Computed properties of Mg2PtHg (P63/mmc)

This crystal was derived from Mg2PtPb (P63/mmc; itself made from Mg2PtSi by substitution) by replacing Pb by Hg.

The geometry is from PBEsol (VASP, 520 eV cutoff) under symmetry constraints. Values from the machine-learned potential PET-OMAD-S follow a separate relaxation.

Computing times, on virtual CPUs of a shared server
Method | k-points | One run
PBEsol (VASP) | 9×9×4 | 2 min on 1 CPU
PET-OMAD-S | n/a | under 1 s on 1 CPU
One run is the wall time to compute the 8-atom cell from scratch, at fixed geometry with those k-points, plus any analysis of its bands, orbitals and charges, which differs between methods.

A machine-learned potential finds that this structure, once disturbed, distorts and gains at least 62 meV per atom. The density of states is a broadened average over interpolated bands, and can be 20% or more from the value at the Fermi level itself.

data_Mg2PtHg
_symmetry_space_group_name_H-M 'P63/mmc'
_symmetry_Int_Tables_number 194
_cell_length_a 4.68
_cell_length_b 4.68
_cell_length_c 8.17
_cell_angle_alpha 90
_cell_angle_beta 90
_cell_angle_gamma 120
loop_
_atom_site_label
_atom_site_fract_x
_atom_site_fract_y
_atom_site_fract_z
Mg1 0.6667 0.3333 0.0801
Pt1 0.3333 0.6667 0.25
Hg1 0 0 0.25

At 0 K, PET-OMAD-S finds it unstable, with imaginary vibration at the zone centre (down to 27i cm⁻¹).

Formation energy (eV/atom): PBEsol gives −0.418, PET-OMAD-S gives −0.441
Volume per atom (Å³): PBEsol gives 19.37, PET-OMAD-S gives 19.17
Bulk modulus (GPa): PET-OMAD-S gives 86
Density of states at E_F (states/eV per atom): PBEsol gives 0.45

It has no band gap in PBEsol.